Relaxed structures: In3GaSe4

One point defect at a time was put into In3GaSe4: Ga vacancy; In vacancy (site 3 of 3); H interstitial. The perfect cell has 32 atoms. Its lattice was held, and the atoms relaxed.

A neutral Ga vacancy in In3GaSe4 (P3m1), 32-atom cell, spin-polarized, relaxed in PBE+D3(BJ) (GPAW):
{"group": "P3m1", "cell": {"a": 7.908, "c": 16.553}, "sites": [["Ga", "3d", 0.0016, 0.5008, 0.8313], ["In", "1a", 0, 0, 0.7467], ["In", "1c", "2/3", "1/3", 0.1615], ["In", "1c", "2/3", "1/3", 0.3307], ["In", "3d", 0.1661, 0.3323, 0.3303], ["In", "3d", 0.1662, 0.3323, 0.1614], ["In", "3d", 0.5023, 0.0046, 0.6722], ["Se", "1a", 0, 0, 0.0802], ["Se", "1a", 0, 0, 0.4115], ["Se", "1c", "2/3", "1/3", 0.5894], ["Se", "1c", "2/3", "1/3", 0.8972], ["Se", "3d", 0.0005, 0.5002, 0.0811], ["Se", "3d", 0.001, 0.5005, 0.4107], ["Se", "3d", 0.1452, 0.2904, 0.6201], ["Se", "3d", 0.1544, 0.3089, 0.8763]]}

A neutral In vacancy (site 3 of 3) in In3GaSe4 (P3m1), 32-atom cell, spin-polarized, relaxed in PBE+D3(BJ) (GPAW):
{"group": "P3m1", "cell": {"a": 7.908, "c": 16.553}, "sites": [["Ga", "1b", "1/3", "2/3", 0.831], ["Ga", "3d", 0.3316, 0.1658, 0.831], ["In", "1a", 0, 0, 0.2465], ["In", "1b", "1/3", "2/3", 0.6717], ["In", "3d", 0.0098, 0.5049, 0.1622], ["In", "3d", 0.01, 0.505, 0.3307], ["In", "3d", 0.3313, 0.1656, 0.6719], ["Se", "1a", 0, 0, 0.5901], ["Se", "1a", 0, 0, 0.8998], ["Se", "1b", "1/3", "2/3", 0.0754], ["Se", "1b", "1/3", "2/3", 0.4174], ["Se", "3d", 0.2872, 0.1436, 0.3774], ["Se", "3d", 0.2873, 0.1436, 0.1154], ["Se", "3d", 0.5005, 0.001, 0.898], ["Se", "3d", 0.5006, 0.0012, 0.592]]}

A neutral H interstitial in In3GaSe4 (P3m1), 32-atom cell, relaxed in PBE+D3(BJ) (GPAW):
{"group": "P3m1", "cell": {"a": 7.908, "c": 16.553}, "sites": [["Ga", "1b", "1/3", "2/3", 0.8409], ["Ga", "3d", 0.3674, 0.1837, 0.8382], ["H", "1a", 0, 0, 0.9768], ["In", "1a", 0, 0, 0.1744], ["In", "1a", 0, 0, 0.3417], ["In", "1b", "1/3", "2/3", 0.6824], ["In", "3d", 0.0014, 0.5007, 0.1709], ["In", "3d", 0.3397, 0.1698, 0.6798], ["In", "3d", 0.5, 0.0001, 0.3392], ["Se", "1a", 0, 0, 0.6044], ["Se", "1a", 0, 0, 0.8861], ["Se", "1b", "1/3", "2/3", 0.0893], ["Se", "1b", "1/3", "2/3", 0.4193], ["Se", "3d", 0.004, 0.502, 0.5994], ["Se", "3d", 0.004, 0.502, 0.9115], ["Se", "3d", 0.3305, 0.1652, 0.0911], ["Se", "3d", 0.3343, 0.1672, 0.4199]]}
